Relaxed structures: HfNb2CN2

In HfNb2CN2, every Nb atom was replaced by Ti or Zr. Each began in the structure of HfNb2CN2, and the atoms and the lattice relaxed within its symmetry.

HfNb2CN2 (P-3m1), relaxed in r2SCAN (VASP):
{"group": "P-3m1", "cell": {"a": 3.192, "c": 7.761}, "sites": [["C", "1b", 0, 0, 0.5], ["Hf", "1a", 0, 0, 0], ["N", "2d", "1/3", "2/3", 0.1581], ["Nb", "2d", "1/3", "2/3", 0.655]]}

HfZr2CN2 (P-3m1), held on the lattice of HfNb2CN2, relaxed in PBEsol (VASP):
{"group": "P-3m1", "cell": {"a": 3.146, "c": 7.686}, "sites": [["C", "1b", 0, 0, 0.5], ["Hf", "1a", 0, 0, 0], ["N", "2d", "1/3", "2/3", 0.1569], ["Zr", "2d", "1/3", "2/3", 0.6664]]}

HfZr2CN2 (P-3m1), held on the lattice of HfNb2CN2, relaxed in r2SCAN (VASP):
{"group": "P-3m1", "cell": {"a": 3.193, "c": 7.76}, "sites": [["C", "1b", 0, 0, 0.5], ["Hf", "1a", 0, 0, 0], ["N", "2d", "1/3", "2/3", 0.1548], ["Zr", "2d", "1/3", "2/3", 0.6651]]}
